MnCo4MgAl2 (Pmmm)

MnCo4MgAl2 was built from MnCo4Al3 (Pmmm) by replacing 33.3% of the Al by In in an ordered pattern, then replacing In by Mg.

Method
We optimised the atoms and lattice with plane-wave r2SCAN in our DFT code, keeping the symmetry. We then ran mBEEF (VASP) on the result. For comparison we relaxed it with PBEsol (our DFT code) and the machine-learned potential PET-OMat-S.

Computing times, on virtual CPUs of a shared AMD EPYC server
Method | k-points | One run
r2SCAN (our DFT code) | 13×9×5 | 2.2 min on 1 CPU
r2SCAN (VASP) | 13×9×5 | not given
PBEsol (our DFT code) | 13×9×5 | 86 s on 1 CPU
r2SCAN+rVV10 (our DFT code) | 13×9×5 | 2.3 min on 6 CPUs
mBEEF (VASP) | 13×9×5 | not given
HSE06 (our DFT code) | 11×7×4 | 99 s on 8 CPUs
PET-OMat-S | n/a | under 1 s on 1 CPU
PBEsol+DMFT (w2dynamics) | 12×8×4 | not given
One run is the wall time to compute the 8-atom cell from scratch, at fixed geometry with those k-points, plus any analysis of its bands, orbitals and charges, which differs between methods. DMFT's k-points and times are for primitive cells, which can have fewer atoms, and one run covers its bands and all the iterations of its loop.

r2SCAN tends to overstate a metal's moments. The formation energy's elemental references include antiferromagnetic fcc Mn. mBEEF is a meta-GGA that was fitted to molecules, solids and adsorption together. The density of states is a broadened average over interpolated bands, and can be 20% or more from the value at the Fermi level itself. Bulk MnCo4MgAl2 was computed with parallel spins. At its relaxed geometry under PBEsol, one antiparallel start ends within 15 meV per magnetic atom, so the true order is left open. That test may not hold for r2SCAN, which finds much larger moments.

Structure
data_MnCo4MgAl2
_symmetry_space_group_name_H-M 'Pmmm'
_symmetry_Int_Tables_number 47
_cell_length_a 2.958
_cell_length_b 4.027
_cell_length_c 8.092
_cell_angle_alpha 90
_cell_angle_beta 90
_cell_angle_gamma 90
loop_
_atom_site_label
_atom_site_fract_x
_atom_site_fract_y
_atom_site_fract_z
Mg1 0 0 0.5
Al1 0 0.5 0.2429
Mn1 0 0 0
Co1 0.5 0.5 0
Co2 0.5 0.5 0.5
Co3 0.5 0 0.2398

Properties
Property | Method and value
Formation energy (eV/atom) | PBEsol gives −0.248, PET-OMat-S gives −0.269
Spin moment per atom (μB) | PBEsol gives 0.44, mBEEF gives 0.74
Volume per atom (Å³) | PBEsol gives 11.56, PET-OMat-S gives 11.95
Bulk modulus (GPa) | PBEsol gives 173, PET-OMat-S gives 154
Density of states at E_F (states/eV per atom) | PBEsol gives 0.60, mBEEF gives 0.68
Shear modulus (GPa) | PBEsol gives 106, PET-OMat-S gives 90

Dynamical mean-field theory (PBEsol+DMFT in w2dynamics; U = 7.3 eV and J = 0.88 eV on Co d; U = 6 eV and J = 0.76 eV on Mn d) describes the paramagnet at 600 K. Such results depend on U and J. The paramagnet is a metal whose carriers scatter off the localised d electrons of Mn, so no mass enhancement is given. It has unscreened d moments of up to 3.2 μB.

Stability
At 0 K, PBEsol finds no imaginary vibration at the zone centre.